Relaxed structures: SrSb2O6

A uniaxial stress strained SrSb2O6 along [0001]. Positive strain is tensile. The atoms and the rest of the lattice relaxed, so that the only stress is the imposed one.

SrSb2O6 (P-31m), -1% uniaxial strain along [0001], relaxed in PBEsol (VASP):
{"group": "P-31m", "cell": {"a": 5.313, "c": 5.325}, "sites": [["O", "6k", 0, 0.3769, 0.2904], ["Sb", "2d", "1/3", "2/3", 0.5], ["Sr", "1a", 0, 0, 0]]}

SrSb2O6 (P-31m), -2% uniaxial strain along [0001], relaxed in PBEsol (VASP):
{"group": "P-31m", "cell": {"a": 5.322, "c": 5.272}, "sites": [["O", "6k", 0, 0.3774, 0.2888], ["Sb", "2d", "1/3", "2/3", 0.5], ["Sr", "1a", 0, 0, 0]]}

SrSb2O6 (P-31m), -3% uniaxial strain along [0001], relaxed in PBEsol (VASP):
{"group": "P-31m", "cell": {"a": 5.331, "c": 5.218}, "sites": [["O", "6k", 0, 0.3779, 0.2872], ["Sb", "2d", "1/3", "2/3", 0.5], ["Sr", "1a", 0, 0, 0]]}

SrSb2O6 (P-31m), -3% uniaxial strain along [0001], other dimensions held, relaxed in PBEsol (VASP):
{"group": "P-31m", "cell": {"a": 5.304, "c": 5.218}, "sites": [["O", "6k", 0, 0.3773, 0.2867], ["Sb", "2d", "1/3", "2/3", 0.5], ["Sr", "1a", 0, 0, 0]]}
